Relaxed structures: DyTiGe

The outermost plane of Dy on both faces of a (001) film of DyTiGe was replaced by Sc, Er or Lu. The film has 6 atoms in its cell. They relaxed, at the in-plane lattice that an earlier step gave it.

A (001) film of DyTiGe, about 8 Å thick, spin-polarized, relaxed in PBEsol:
6
Lattice="4.0134 0 0 0 4.0134 0 0 0 18.2363" pbc="T T F"
Dy 0 2.007 6.52
Ge 2.007 0 7.287
Ti 0 0 9.118
Ti 2.007 2.007 9.118
Ge 0 2.007 10.949
Dy 2.007 0 11.716

A (001) film of DyTiGe, about 8 Å thick, with Sc for the outermost Dy, spin-polarized, relaxed in PBEsol:
6
Lattice="4.0134 0 0 0 4.0134 0 0 0 18.1973" pbc="T T F"
Sc 0 2.007 6.762
Ge 2.007 0 7.201
Ti 0 0 9.099
Ti 2.007 2.007 9.099
Ge 0 2.007 10.996
Sc 2.007 0 11.435

A (001) film of DyTiGe, about 8 Å thick, with Sc for the outermost Dy, spin-polarized, relaxed in r2SCAN (doubtful):
6
Lattice="4.0134 0 0 0 4.0134 0 0 0 18.1973" pbc="T T F"
Sc 0 2.007 6.715
Ge 2.007 0 7.175
Ti 0 0 9.099
Ti 2.007 2.007 9.099
Ge 0 2.007 11.023
Sc 2.007 0 11.482

A (001) film of DyTiGe, about 8 Å thick, with Er for the outermost Dy, spin-polarized, relaxed in PBEsol:
6
Lattice="4.0134 0 0 0 4.0134 0 0 0 18.1973" pbc="T T F"
Er 0 2.007 6.53
Ge 2.007 0 7.275
Ti 0 0 9.099
Ti 2.007 2.007 9.099
Ge 0 2.007 10.922
Er 2.007 0 11.667

A (001) film of DyTiGe, about 8 Å thick, with Er for the outermost Dy, spin-polarized, relaxed in r2SCAN (doubtful):
6
Lattice="4.0134 0 0 0 4.0134 0 0 0 18.1973" pbc="T T F"
Er 0 2.007 6.463
Ge 2.007 0 7.231
Ti 0 0 9.099
Ti 2.007 2.007 9.099
Ge 0 2.007 10.966
Er 2.007 0 11.734

A (001) film of DyTiGe, about 8 Å thick, with Lu for the outermost Dy, relaxed in PBEsol:
6
Lattice="4.0134 0 0 0 4.0134 0 0 0 18.1973" pbc="T T F"
Lu 0 2.007 6.65
Ge 2.007 0 7.208
Ti 0 0 9.099
Ti 2.007 2.007 9.099
Ge 0 2.007 10.99
Lu 2.007 0 11.547

A (001) film of DyTiGe, about 8 Å thick, with Lu for the outermost Dy, relaxed in r2SCAN:
6
Lattice="4.0134 0 0 0 4.0134 0 0 0 18.1973" pbc="T T F"
Lu 0 2.007 6.613
Ge 2.007 0 7.177
Ti 0 0 9.099
Ti 2.007 2.007 9.099
Ge 0 2.007 11.02
Lu 2.007 0 11.584
